Crystal record: Cd3HgCl5Br3 (Cm)

The starting structure is that of CdCl2 (R-3m), with 1/4 of the Cd replaced by Hg and 3/8 of the Cl replaced by Br in one ordered arrangement.

The geometry is from PBE+D3(BJ) (VASP, 450 eV cutoff) under symmetry constraints. Single-point runs followed with the hybrid HSE06@PBE (GPAW). Values from the machine-learned potential MACE-MPA-0+D3(BJ) follow a separate relaxation.

Computing times, on virtual CPUs of a shared server
Method | k-points | One run
PBE+D3(BJ) (VASP) | 6×6×6 | not given
GLLB-SC (GPAW) | 6×6×6 | 7.2 min on 6 CPUs
HSE06@PBE (GPAW) | 4×4×4 | 31 min on 8 CPUs
MACE-MPA-0+D3(BJ) | n/a | under 1 s on 1 CPU
One run is the wall time to compute the 12-atom cell from scratch, at fixed geometry with those k-points, plus any analysis of its bands, orbitals and charges, which differs between methods.

Spin-orbit coupling is left out of the properties listed below, though the crystal holds Hg. The formation energy's elemental references include the Br2 molecule.

data_Cd3HgCl5Br3
_symmetry_space_group_name_H-M 'Cm'
_symmetry_Int_Tables_number 8
_cell_length_a 16.482
_cell_length_b 3.936
_cell_length_c 12.259
_cell_angle_alpha 90
_cell_angle_beta 125.91
_cell_angle_gamma 90
loop_
_atom_site_label
_atom_site_fract_x
_atom_site_fract_y
_atom_site_fract_z
Cl1 0.8109 0 0.9281
Cl2 0.9351 0 0.3174
Cl3 0.3116 0 0.4353
Cl4 0.067 0 0.6879
Cl5 0.688 0 0.5671
Br1 0.4382 0 0.8048
Br2 0.1918 0 0.0623
Br3 0.5583 0 0.1931
Cd1 0.999 0 0.9994
Cd2 0.2497 0 0.7478
Cd3 0.75 0 0.2555
Hg1 0.5004 0 0.5014

Property | Method and value
Band gap (eV) | PBE+D3(BJ) gives 2.38, HSE06@PBE gives 3.52
Formation energy (eV/atom) | PBE+D3(BJ) gives −1.008, MACE-MPA-0+D3(BJ) gives −1.106
Volume per atom (Å³) | PBE+D3(BJ) gives 26.84, MACE-MPA-0+D3(BJ) gives 27.09
Bulk modulus (GPa) | MACE-MPA-0+D3(BJ) gives 16

In PBE+D3(BJ) the gap is direct; the valence edge is mainly Br p; the conduction edge is mainly Hg s and Cl p.

At 0 K, MACE-MPA-0+D3(BJ) finds no imaginary vibration in a supercell of 24 atoms.